YScAlN3 (P2/c)

YScAlN3 was modelled from YSc2N3 (P-3m1; itself made from ScN by substitution) by making a 2 + 2 superlattice of Sc and Al (11-20) planes ({110} on the underlying cubic axes).

VASP relaxed the cell in PBEsol, with PBE PAW potentials (N, Al, Sc_sv, Y_sv), a 520 eV cutoff, Gaussian smearing of 0.1 eV. A copy was also relaxed with the machine-learned potential PET-OMAD-S.

Computing times, on virtual CPUs of a shared server
Method | k-points | One run
PBEsol (VASP) | 4×3×3 | 3.7 min on 4 CPUs
PET-OMAD-S | n/a | under 1 s on 1 CPU
One run is the wall time to compute the 24-atom cell from scratch, at fixed geometry with those k-points, plus any analysis of its bands, orbitals and charges, which differs between methods.

{"space_group": "P2/c (No. 13)", "abc_angstrom": [7.753, 6.338, 5.529], "angles": [90, 90.45, 90], "sites": [["N", "4g", 0.1893, 0.1186, 0.917], ["N", "4g", 0.1856, 0.3718, 0.4214], ["N", "2f", 0.5, 0.1034, 0.25], ["N", "2f", 0.5, 0.6408, 0.25], ["Al", "4g", 0.3422, 0.1199, 0.5947], ["Sc", "4g", 0.3453, 0.3673, 0.0849], ["Y", "2e", 0, 0.1245, 0.25], ["Y", "2e", 0, 0.6263, 0.25]]}

Y has 6 N at 2.32 to 2.37 Å; Sc has 6 N at 2.19 to 2.29 Å; Al has 6 N at 2.05 to 2.28 Å.

At 0 K, PET-OMAD-S finds no imaginary vibration at the zone centre.

Property | PBEsol | PET-OMAD-S
Band gap (eV) | 0.29 | n/a
Formation energy (eV/atom) | −1.605 | −1.609
Volume per atom (Å³) | 11.32 | 11.29
Bulk modulus (GPa) | n/a | 190

The PBEsol gap is so narrow that the bands may be crossed or inverted.